Relaxed structures: Bi2O3

A uniaxial stress strained Bi2O3 along [100]. Positive strain is tensile. The atoms and the rest of the lattice relaxed, so that the only stress is the imposed one.

Bi2O3 (Pccn), -1% uniaxial strain along [100], relaxed in r2SCAN (VASP):
{"group": "Pccn", "cell": {"a": 5.033, "b": 12.707, "c": 5.616}, "sites": [["Bi", "8e", 0.0381, 0.1262, 0.8185], ["O", "4c", 0.25, 0.25, 0.0127], ["O", "8e", 0.1205, 0.058, 0.1687]]}

Bi2O3 (Pccn), -1% uniaxial strain along [100], relaxed in PBEsol (GPAW):
{"group": "Pccn", "cell": {"a": 4.926, "b": 12.637, "c": 5.595}, "sites": [["Bi", "8e", 0.0342, 0.1262, 0.8188], ["O", "4c", 0.25, 0.25, 0.0188], ["O", "8e", 0.1118, 0.0587, 0.1738]]}

Bi2O3 (Pccn), +1% uniaxial strain along [100], relaxed in r2SCAN (VASP):
{"group": "Pccn", "cell": {"a": 5.135, "b": 12.677, "c": 5.595}, "sites": [["Bi", "8e", 0.0416, 0.1261, 0.8169], ["O", "4c", 0.25, 0.25, 0.0117], ["O", "8e", 0.1237, 0.0575, 0.1677]]}

Bi2O3 (Pccn), +1% uniaxial strain along [100], relaxed in PBEsol (GPAW):
{"group": "Pccn", "cell": {"a": 5.026, "b": 12.612, "c": 5.573}, "sites": [["Bi", "8e", 0.0376, 0.1262, 0.8176], ["O", "4c", 0.25, 0.25, 0.018], ["O", "8e", 0.1158, 0.0581, 0.1727]]}

Bi2O3 (Pccn), +2% uniaxial strain along [100], relaxed in r2SCAN (VASP) (doubtful: two programs disagree under PBEsol):
{"group": "Pccn", "cell": {"a": 5.186, "b": 12.663, "c": 5.587}, "sites": [["Bi", "8e", 0.0433, 0.126, 0.8163], ["O", "4c", 0.25, 0.25, 0.0112], ["O", "8e", 0.1255, 0.0571, 0.1669]]}

Bi2O3 (Pccn), +2% uniaxial strain along [100], relaxed in PBEsol (GPAW) (doubtful: two programs disagree under PBEsol):
{"group": "Pccn", "cell": {"a": 5.076, "b": 12.6, "c": 5.565}, "sites": [["Bi", "8e", 0.0393, 0.1261, 0.817], ["O", "4c", 0.25, 0.25, 0.0175], ["O", "8e", 0.1178, 0.0578, 0.172]]}

Bi2O3 (Pccn), +2% uniaxial strain along [100], other dimensions held, relaxed in r2SCAN (VASP):
{"group": "Pccn", "cell": {"a": 5.186, "b": 12.693, "c": 5.604}, "sites": [["Bi", "8e", 0.0438, 0.126, 0.8171], ["O", "4c", 0.25, 0.25, 0.0109], ["O", "8e", 0.1265, 0.057, 0.1659]]}

Bi2O3 (Pccn), +2% uniaxial strain along [100], other dimensions held, relaxed in PBEsol (GPAW):
{"group": "Pccn", "cell": {"a": 5.076, "b": 12.625, "c": 5.583}, "sites": [["Bi", "8e", 0.0399, 0.1261, 0.8177], ["O", "4c", 0.25, 0.25, 0.0173], ["O", "8e", 0.1187, 0.0576, 0.1708]]}
